Crystal record: AgP2BiSe6 (P21)

AgP2BiSe6 was built from KP2BiSe6 (P21) by replacing K by Na, then replacing Na by Ag.

How was it computed?
Structure relaxed by PBE in the program GPAW. Also run on that structure: the hybrid HSE06+D3(BJ) (VASP).

Computing times, on virtual CPUs of a shared server
Method | k-points | One run
PBE (GPAW) | 3×3×2 | 5.5 min on 2 CPUs
r2SCAN+rVV10 (VASP) | 3×3×2 | not given
HSE06+D3(BJ) (VASP) | 2×2×1 | not given
One run is the wall time to compute the 20-atom cell from scratch, at fixed geometry with those k-points, plus any analysis of its bands, orbitals and charges, which differs between methods.

An atom moved by 2.3 Å as the cell relaxed, so its bonds may not be those that it was built with. The HSE06+D3(BJ) k-mesh misses a band edge, which was reached by a step of 0.21 eV along the PBE bands. Spin-orbit coupling is left out of the properties listed below, though the crystal holds Bi. The formation energy's elemental references include orthorhombic P.

Where are the atoms?
The crystal is monoclinic, P21 (No. 4), with a = 7.144 Å, b = 7.834 Å, c = 10.517 Å, β = 91.2°. Its sites are P 2a (0.319, 0.737, 0.1707), 2a (0.211, 0.956, 0.2940); Ag 2a (0.013, 0.576, 0.4080); Se 2a (0.648, 0.364, 0.0216), 2a (0.189, 0.846, 0.4886), 2a (0.079, 0.549, 0.1626), 2a (0.420, 0.161, 0.2785), 2a (0.416, 0.145, 0.7527), 2a (0.953, 0.045, 0.1927); Bi 2a (0.232, 0.207, 0.0363).

What does the calculation predict?
Method | Band gap (eV) | Formation energy (eV/atom) | Volume per atom (Å³)
PBE | 1.73 | −0.166 | 29.42
HSE06+D3(BJ) | 2.50 | n/a | n/a

In PBE the gap is indirect; the valence edge is mainly Se p; the conduction edge is mainly Se p and Bi p. Local-orbital LDA in the program CP2K disagrees on the volume per atom, giving 25.95 Å³.

What has been measured?
A sample of this composition has been made, with a cell that fits R-3 (Potoriy et al., 2013).

What is known of its stability?
At 0 K, the machine-learned potential PET-OMat-S finds no imaginary vibration in a supercell of 80 atoms.